Relaxed structures: Pt2NiCu9

The amount of Au in Pt2NiCu9 was varied, by putting it in place of one Cu atom (site 4 of 4) in cells of 24 and 12 atoms. In each cell the atoms and the lattice relaxed.

Au substituting for Cu (site 4 of 4) in Pt2NiCu9 (P4/mmm), 5.56% Au, relaxed in PBEsol (VASP):
{"group": "I4/mmm", "cell": {"a": 5.193, "c": 21.684}, "sites": [["Au", "2b", 0, 0, 0.5], ["Cu", "2a", 0, 0, 0], ["Cu", "4e", 0, 0, 0.1662], ["Cu", "4e", 0, 0, 0.3352], ["Cu", "8f", 0.25, 0.25, 0.25], ["Cu", "16m", 0.2439, 0.2439, 0.0812], ["Ni", "4c", 0, 0.5, 0], ["Pt", "8g", 0, 0.5, 0.1657]]}

Au substituting for Cu (site 4 of 4) in Pt2NiCu9 (P4/mmm), 11.1% Au, relaxed in PBEsol (VASP):
{"group": "P4/mmm", "cell": {"a": 3.688, "c": 10.958}, "sites": [["Au", "1d", 0.5, 0.5, 0.5], ["Cu", "2f", 0, 0.5, 0], ["Cu", "2h", 0.5, 0.5, 0.1665], ["Cu", "4i", 0, 0.5, 0.3322], ["Ni", "1b", 0, 0, 0.5], ["Pt", "2g", 0, 0, 0.1658]]}
